Relaxed structures: BaSrPt2As2

A uniaxial stress strained BaSrPt2As2 along [11-20]. Positive strain is tensile. The atoms and the rest of the lattice relaxed, so that the only stress is the imposed one.

BaSrPt2As2 (P-3m1), -1% uniaxial strain along [11-20], relaxed in PBEsol (VASP):
{"group": "C2/m", "cell": {"a": 7.435, "b": 4.228, "c": 9.265, "beta": 90.08}, "sites": [["As", "4i", 0.1663, 0.5, 0.7423], ["Ba", "2a", 0, 0, 0], ["Pt", "4i", 0.1653, 0.5, 0.2634], ["Sr", "2c", 0, 0, 0.5]]}

BaSrPt2As2 (P-3m1), -2% uniaxial strain along [11-20], relaxed in PBEsol (VASP):
{"group": "C2/m", "cell": {"a": 7.477, "b": 4.185, "c": 9.286, "beta": 90.17}, "sites": [["As", "4i", 0.1659, 0.5, 0.7425], ["Ba", "2a", 0, 0, 0], ["Pt", "4i", 0.1637, 0.5, 0.2634], ["Sr", "2c", 0, 0, 0.5]]}

BaSrPt2As2 (P-3m1), -3% uniaxial strain along [11-20], relaxed in PBEsol (VASP):
{"group": "C2/m", "cell": {"a": 7.52, "b": 4.142, "c": 9.306, "beta": 90.25}, "sites": [["As", "4i", 0.1654, 0.5, 0.7425], ["Ba", "2a", 0, 0, 0], ["Pt", "4i", 0.1622, 0.5, 0.2634], ["Sr", "2c", 0, 0, 0.5]]}

BaSrPt2As2 (P-3m1), -3% uniaxial strain along [11-20], other dimensions held, relaxed in PBEsol (VASP):
{"group": "C2/m", "cell": {"a": 7.396, "b": 4.142, "c": 9.246, "beta": 90.0}, "sites": [["As", "4i", 0.1657, 0.5, 0.2573], ["Ba", "2a", 0, 0, 0], ["Pt", "4i", 0.1637, 0.5, 0.7362], ["Sr", "2c", 0, 0, 0.5]]}
